Relaxed structures: CdBr2

One point defect at a time was put into CdBr2: Cd vacancy; Br interstitial; O interstitial. The perfect cell has 36 atoms. Its lattice was held, and the atoms relaxed.

A neutral Cd vacancy in CdBr2 (R-3m), 36-atom cell, spin-polarized, relaxed in PBE+D3(BJ):
{"group": "C2/m", "cell": {"a": 17.097, "b": 11.994, "c": 12.823, "beta": 127.17}, "sites": [["Br", "4i", 0.0613, 0, 0.6871], ["Br", "4i", 0.062, 0.5, 0.185], ["Br", "4i", 0.1858, 0.5, 0.5604], ["Br", "4i", 0.1876, 0, 0.0626], ["Br", "8j", 0.0633, 0.3329, 0.6883], ["Br", "8j", 0.0637, 0.1687, 0.1877], ["Br", "8j", 0.1874, 0.1671, 0.5635], ["Br", "8j", 0.1891, 0.3351, 0.0618], ["Cd", "2d", 0, 0.5, 0.5], ["Cd", "4g", 0, 0.3289, 0], ["Cd", "4h", 0, 0.167, 0.5], ["Cd", "4i", 0.2499, 0, 0.7506], ["Cd", "8j", 0.2462, 0.1641, 0.2453]]}

A neutral Br interstitial in CdBr2 (R-3m), 36-atom cell, spin-polarized, relaxed in PBE+D3(BJ):
37
Lattice="-1.9989 8.0787 6.3069 -7.9958 -2.3082 6.3069 3.998 -9.2329 6.3068" pbc="T T T"
Br -1.824 -3.518 4.646
Br -3.839 -0.02 4.681
Br -1.858 3.397 4.653
Br 0.101 -0.135 4.848
Cd 2.056 -5.827 6.248
Cd -3.706 -2.367 6.202
Cd -3.883 4.576 6.183
Cd -5.856 1.119 6.273
Cd -1.925 1.126 6.347
Cd 0.193 -2.385 6.359
Br -1.871 5.681 7.736
Br -3.886 -4.646 7.811
Br -3.879 2.399 7.841
Br 0.034 -4.613 7.858
Br -1.726 -1.176 7.908
Br 0.059 2.282 7.897
Br 1.28 -7.859 7.954
Br -5.07 -0.912 8.015
Br -7.888 -1.154 8.183
Br 0.043 -2.317 10.928
Br -1.974 1.135 10.912
Br -7.766 4.595 10.95
Br -3.89 -9.227 10.992
Br -5.888 -5.842 10.994
Br -1.88 -5.832 10.954
Br -3.973 -2.421 10.975
Br -5.937 1.087 10.976
Cd -2.061 -1.215 12.442
Cd -3.916 2.254 12.542
Cd -3.867 -4.681 12.572
Cd -5.971 -1.221 12.632
Cd -7.869 2.225 12.566
Br -3.895 -6.938 14.109
Br -1.862 -3.472 14.087
Br -4.091 -0.023 14.139
Br -5.794 -3.524 14.223
Cd -5.856 -3.64 18.548

A neutral O interstitial in CdBr2 (R-3m), 36-atom cell, relaxed in PBE+D3(BJ):
37
Lattice="-1.9989 8.0787 6.3069 -7.9958 -2.3082 6.3069 3.998 -9.2329 6.3068" pbc="T T T"
Br -1.975 -3.491 4.715
Br -3.918 -0.055 4.693
Br 0.033 0.002 4.701
Br -1.963 3.427 4.706
Cd 1.9 -5.728 6.215
Cd -3.955 -2.347 6.284
Cd 0.009 -2.304 6.296
Cd -1.989 1.109 6.268
Cd -7.866 -2.345 6.371
Cd -5.912 1.039 6.371
Br 2.041 -8.03 7.761
Br -3.966 -4.683 7.879
Br -0.011 -4.625 7.874
Br -1.938 -1.17 7.879
Br -3.96 2.289 7.86
Br 0.026 2.279 7.858
Br -1.976 5.726 7.86
Br -5.822 -1.269 7.995
Br -1.972 -5.896 11.014
Br -6.038 -5.705 10.979
Br -3.919 -2.368 10.985
Br 0.11 -2.291 11.014
Br -5.995 1.103 11.008
Br -2.089 1.135 10.979
Br -7.921 4.553 11
O -3.292 -9.655 11.693
Cd -3.947 -4.676 12.545
Cd 0.021 -4.643 12.532
Cd -1.935 -1.19 12.545
Cd -5.928 -1.208 12.551
Cd -7.964 2.301 12.575
Cd -4.009 2.276 12.603
Br -4.032 -7.007 14.068
Br -5.924 -3.503 14.135
Br -1.947 -3.506 14.128
Br -3.939 -0.065 14.135
Br -6.433 -0.917 16.713
